Relaxed structures: CoPd5

In CoPd5, every Pd atom was replaced by Ni or Ag. Each began in the structure of CoPd5, and the atoms and the lattice relaxed within its symmetry.

CoPd5 (Cmmm), spin-polarized, relaxed in LDA (GPAW):
{"group": "Cmmm", "cell": {"a": 3.777, "b": 11.378, "c": 3.805}, "sites": [["Co", "2a", 0, 0, 0], ["Pd", "2c", 0, 0.5, 0.5], ["Pd", "4i", 0, 0.3378, 0], ["Pd", "4j", 0, 0.1634, 0.5]]}

CoNi5 (Cmmm), held on the lattice of CoPd5, spin-polarized, relaxed in PBEsol (VASP):
{"group": "Cmmm", "cell": {"a": 3.808, "b": 11.481, "c": 3.84}, "sites": [["Co", "2a", 0, 0, 0], ["Ni", "2c", 0, 0.5, 0.5], ["Ni", "4i", 0, 0.3413, 0], ["Ni", "4j", 0, 0.163, 0.5]]}
